Mn2Au (Cmcm)

The starting structure is Materials Project mp-30409.

GPAW relaxed the cell in PBEsol, with GPAW's PBE PAW data sets, plane waves to 550 eV, Gaussian smearing of 0.1 eV. That geometry also served for r2SCAN (VASP) and all-electron LDA (FLEUR).

Computing times, on virtual CPUs of a shared Intel Xeon server
Method | k-points | One run
PBEsol (GPAW) | 11×10×11 | 5.5 min on 8 CPUs
LDA (FLEUR) | 11×10×11 | not given
r2SCAN (VASP) | 11×10×11 | not given
One run is the wall time to compute the 6-atom cell from scratch, at fixed geometry with those k-points, plus any analysis of its bands, orbitals and charges, which differs between methods.

To within 0.02 Å, the relaxed crystal has the higher symmetry Fmmm. In a test of crystals so near a higher symmetry, about one in twenty had stopped over 1 meV per atom short of its minimum. The formation energy's elemental references include antiferromagnetic fcc Mn. The density of states is a broadened average over interpolated bands, and can be 20% or more from the value at the Fermi level itself. Bulk Mn2Au was computed with one antiparallel order, which can lower its symmetry. At its relaxed geometry under PBEsol, the parallel order ends about 215 meV per magnetic atom higher, and no other order was tried.

The crystal is orthorhombic (Cmcm). Its primitive cell in fractional coordinates:
a, b, c = 3.608, 4.045, 6.141 Å; α, β, γ = 90°, 107.08°, 90°
Mn 0.6755 0 0.3509
Mn 0.324 0 0.6479
Mn 0.176 0.5 0.3521
Mn 0.8245 0.5 0.6491
Au 0.9998 0 0.9995
Au 0.5002 0.5 0.0005

Property | Method and value
Formation energy (eV/atom) | PBEsol gives 0.178
Volume per atom (Å³) | PBEsol gives 14.28
Density of states within 0.4 eV of E_F (states/eV per atom) | PBEsol gives 1.09, r2SCAN gives 0.61, LDA gives 1.27

It has no band gap in PBEsol, and the states at the Fermi level are mainly Mn d. Local-orbital PBEsol in the program CP2K disagrees on the formation energy, giving 0.018 eV/atom.

A sample of this composition has been made, with a cell that fits I4/mmm (quoted by Mullarkey et al., 2022).

The machine-learned potential PET-OMat-S relaxes the crystal into a higher symmetry, or very nearly so. In PBEsol it is unstable against its elements.